Relaxed structures from a DFT study of Pd on Al's site in AlAs (F-43m)

They can include metastable forms and reference structures, such as a clean host or a free molecule. Learned potentials proposed many of the starting structures, and made any amorphous part.

A periodic cell (Al26As27Pd, charge +1, net moment 2 μB), relaxed in DD-RSH-CAM:
54
Lattice="-8.5181 0 8.5181 0 8.5181 8.5181 -8.5181 8.5181 0" pbc="T T T"
Al -2.835 2.849 0.02
Al -5.668 5.653 0.05
Al -2.826 0.054 2.817
Al -0.031 2.858 2.834
Al -2.856 5.682 2.843
Al -5.684 8.525 2.843
Al -8.478 5.652 2.863
As -4.269 4.257 4.257
As -7.099 7.11 4.261
As -9.932 9.943 4.261
Al -5.71 0.053 5.697
Al -2.859 2.827 5.667
Al -8.508 2.851 5.688
Al -11.352 5.687 5.691
Al -5.682 5.682 5.67
Al -0.063 5.652 5.653
Al -8.521 8.515 5.682
Al -2.844 8.525 5.679
Al -5.682 11.35 5.677
As -7.107 4.281 7.095
As -9.943 7.112 7.102
As -4.271 7.111 7.087
As -12.785 9.942 7.111
As -7.102 9.941 7.092
As -9.951 12.745 7.091
Al -5.697 2.855 8.493
Al -8.527 5.69 8.518
Al -2.867 5.655 8.46
Al -11.364 8.516 8.524
Al -5.69 8.517 8.51
Al -8.526 11.337 8.517
Pd -8.517 17.006 8.524
As -9.948 4.281 9.937
As -12.785 7.11 9.945
As -7.11 7.112 9.931
As -15.626 9.944 9.943
As -9.953 9.941 9.94
As -4.269 9.943 9.923
As -7.104 12.748 9.941
As -12.79 12.778 9.946
As -9.928 15.551 9.92
Al -5.699 5.691 11.343
Al -8.533 8.516 11.351
Al -11.367 11.35 11.361
Al -5.679 11.346 11.365
As -9.956 7.11 12.77
As -12.783 9.94 12.779
As -7.122 9.943 12.773
As -15.613 12.779 12.772
As -9.954 12.777 12.784
As -12.785 15.618 12.777
As -9.935 9.934 15.621
As -12.777 12.777 15.608
As -15.646 15.549 15.628

A periodic cell (Al26As27Pd, net moment 3 μB), relaxed in DD-RSH-CAM:
54
Lattice="-8.5181 0 8.5181 0 8.5181 8.5181 -8.5181 8.5181 0" pbc="T T T"
Al -2.822 2.828 0.011
Al -5.669 5.676 0.008
Al -2.844 0.02 2.843
Al -5.68 2.847 2.839
Al -0.009 2.832 2.826
Al -8.514 5.676 2.848
As -4.26 4.27 4.259
As -7.098 7.11 4.255
As -9.938 9.946 4.262
Al -5.674 0.02 5.674
Al -8.511 2.827 5.696
Al -2.838 2.847 5.678
Al -11.351 5.669 5.685
Al -5.679 5.69 5.676
Al -0.008 5.678 5.67
Al -8.518 8.52 5.679
As -7.096 4.271 7.094
As -9.937 7.102 7.098
As -4.258 7.11 7.095
As -12.772 9.946 7.097
As -7.097 9.945 7.097
As -9.937 12.784 7.098
Al -5.691 2.833 8.505
Al -8.518 5.679 8.518
Al -2.848 5.678 8.507
Al -11.357 8.52 8.518
Al -5.679 8.52 8.519
Al -8.518 11.359 8.518
Pd -8.513 16.994 8.522
As -9.941 4.27 9.941
As -12.779 7.11 9.939
As -7.098 7.103 9.938
As -15.623 9.941 9.929
As -9.939 9.945 9.94
As -4.264 9.947 9.939
As -12.784 12.769 9.935
As -7.1 12.785 9.937
As -9.967 15.593 9.965
Al -14.204 8.532 11.35
Al -11.358 5.69 11.359
Al -5.683 5.672 11.353
Al -8.518 8.52 11.358
Al -11.361 11.354 11.366
As -9.939 7.11 12.779
As -12.775 9.932 12.779
As -7.098 9.947 12.774
As -15.619 12.769 12.77
As -9.932 12.767 12.788
As -12.776 15.611 12.778
Al -11.345 8.532 14.21
Al -14.189 11.353 14.193
As -9.922 9.932 15.634
As -12.766 12.767 15.622
As -15.587 15.593 15.588
